LiNbIrAl (P4222)

LiNbIrAl was built from LiNbIrAl (F-43m) by rearranging the Li and Ir atoms into a pattern of space group P4222.

Method
r2SCAN: meta-GGA DFT (VASP), gave the structure
PBEsol: plane-wave DFT (VASP), relaxed for itself
SevenNet-0: machine-learned potential, relaxed for itself
WC: plane-wave DFT with the Wu-Cohen GGA (GPAW), at the r2SCAN geometry

Computing times, on virtual CPUs of a shared AMD EPYC server
Method | k-points | One run
r2SCAN (VASP) | 5×5×5 | not given
r2SCAN (GPAW) | 5×5×5 | 8.2 min on 8 CPUs
PBEsol (VASP) | 5×5×5 | not given
WC (GPAW) | 5×5×5 | 1.7 min on 4 CPUs
SCAN (VASP) | 5×5×5 | not given
HSE06 (VASP) | 3×3×3 | not given
SevenNet-0 | n/a | under 1 s on 1 CPU
One run is the wall time to compute the 16-atom cell from scratch, at fixed geometry with those k-points, plus any analysis of its bands, orbitals and charges, which differs between methods.

The cell's proportions changed by 23% as it relaxed. The density of states is a broadened average over interpolated bands, and can be 20% or more from the value at the Fermi level itself.

Structure
data_LiNbIrAl
_symmetry_space_group_name_H-M 'P4222'
_symmetry_Int_Tables_number 93
_cell_length_a 5.815
_cell_length_b 5.815
_cell_length_c 7.023
_cell_angle_alpha 90
_cell_angle_beta 90
_cell_angle_gamma 90
loop_
_atom_site_label
_atom_site_fract_x
_atom_site_fract_y
_atom_site_fract_z
Li1 0 0.5 0
Li2 0 0 0
Ir1 0.5 0.5 0
Ir2 0.5 0 0
Al1 0.2458 0.2458 0.75
Nb1 0.2528 0.2528 0.25

Properties
Property | Method and value
Formation energy (eV/atom) | r2SCAN gives −0.374, PBEsol gives −0.301, SevenNet-0 gives −0.357
Volume per atom (Å³) | r2SCAN gives 14.85, PBEsol gives 14.64, SevenNet-0 gives 15.02
Density of states within 0.4 eV of E_F (states/eV per atom) | r2SCAN gives 0.45, PBEsol gives 0.51, WC gives 0.52

It has no band gap in r2SCAN, and the states at the Fermi level are mainly Nb d and Ir d.

Stability
At 0 K, SevenNet-0 finds a vibration that is very soft or unstable. In r2SCAN another ordering, of space group F-43m, lies 400 meV/atom lower.